Relaxed structures: HgSnSeTe

Hydrostatic pressure was applied to HgSnSeTe. The atoms and the lattice relaxed at each pressure.

HgSnSeTe (P63mc), relaxed in LDA (SIESTA):
{"group": "P6_3mc", "cell": {"a": 4.207, "c": 15.871}, "sites": [["Hg", "2b", "1/3", "2/3", 0.1524], ["Se", "2b", "1/3", "2/3", 0.5951], ["Sn", "2b", "1/3", "2/3", 0.3259], ["Te", "2b", "1/3", "2/3", 0.9266]]}

HgSnSeTe (P63mc), at 1.5 GPa, relaxed in r2SCAN+rVV10 (VASP):
{"group": "P6_3mc", "cell": {"a": 4.188, "c": 16.466}, "sites": [["Hg", "2b", "1/3", "2/3", 0.1561], ["Se", "2b", "1/3", "2/3", 0.5959], ["Sn", "2b", "1/3", "2/3", 0.3255], ["Te", "2b", "1/3", "2/3", 0.9225]]}

HgSnSeTe (P63mc), at 1.5 GPa, relaxed in rev-vdW-DF2 (VASP):
{"group": "P6_3mc", "cell": {"a": 4.213, "c": 16.459}, "sites": [["Hg", "2b", "1/3", "2/3", 0.1553], ["Se", "2b", "1/3", "2/3", 0.5934], ["Sn", "2b", "1/3", "2/3", 0.3265], ["Te", "2b", "1/3", "2/3", 0.9248]]}

HgSnSeTe (P63mc), at 1.5 GPa, relaxed in LDA (SIESTA):
{"group": "P6_3mc", "cell": {"a": 4.129, "c": 15.786}, "sites": [["Hg", "2b", "1/3", "2/3", 0.1548], ["Se", "2b", "1/3", "2/3", 0.5905], ["Sn", "2b", "1/3", "2/3", 0.3261], ["Te", "2b", "1/3", "2/3", 0.9286]]}

HgSnSeTe (P63mc), at 3 GPa, relaxed in r2SCAN+rVV10 (VASP):
{"group": "P6_3mc", "cell": {"a": 4.119, "c": 16.282}, "sites": [["Hg", "2b", "1/3", "2/3", 0.1578], ["Se", "2b", "1/3", "2/3", 0.5917], ["Sn", "2b", "1/3", "2/3", 0.3258], ["Te", "2b", "1/3", "2/3", 0.9248]]}

HgSnSeTe (P63mc), at 3 GPa, relaxed in rev-vdW-DF2 (VASP):
{"group": "P6_3mc", "cell": {"a": 4.133, "c": 16.288}, "sites": [["Hg", "2b", "1/3", "2/3", 0.1573], ["Se", "2b", "1/3", "2/3", 0.5887], ["Sn", "2b", "1/3", "2/3", 0.3268], ["Te", "2b", "1/3", "2/3", 0.9272]]}

HgSnSeTe (P63mc), at 3 GPa, relaxed in LDA (SIESTA):
{"group": "P6_3mc", "cell": {"a": 4.041, "c": 15.784}, "sites": [["Hg", "2b", "1/3", "2/3", 0.1575], ["Se", "2b", "1/3", "2/3", 0.5856], ["Sn", "2b", "1/3", "2/3", 0.3264], ["Te", "2b", "1/3", "2/3", 0.9305]]}

HgSnSeTe (P63mc), at 4.5 GPa, relaxed in r2SCAN+rVV10 (VASP):
{"group": "P6_3mc", "cell": {"a": 4.059, "c": 16.164}, "sites": [["Hg", "2b", "1/3", "2/3", 0.1591], ["Se", "2b", "1/3", "2/3", 0.5885], ["Sn", "2b", "1/3", "2/3", 0.326], ["Te", "2b", "1/3", "2/3", 0.9265]]}

HgSnSeTe (P63mc), at 4.5 GPa, relaxed in rev-vdW-DF2 (VASP):
{"group": "P6_3mc", "cell": {"a": 4.048, "c": 16.21}, "sites": [["Hg", "2b", "1/3", "2/3", 0.1595], ["Se", "2b", "1/3", "2/3", 0.5838], ["Sn", "2b", "1/3", "2/3", 0.3271], ["Te", "2b", "1/3", "2/3", 0.9296]]}

HgSnSeTe (P63mc), at 4.5 GPa, relaxed in LDA (SIESTA):
{"group": "P6_3mc", "cell": {"a": 3.982, "c": 15.782}, "sites": [["Hg", "2b", "1/3", "2/3", 0.159], ["Se", "2b", "1/3", "2/3", 0.5833], ["Sn", "2b", "1/3", "2/3", 0.3263], ["Te", "2b", "1/3", "2/3", 0.9314]]}
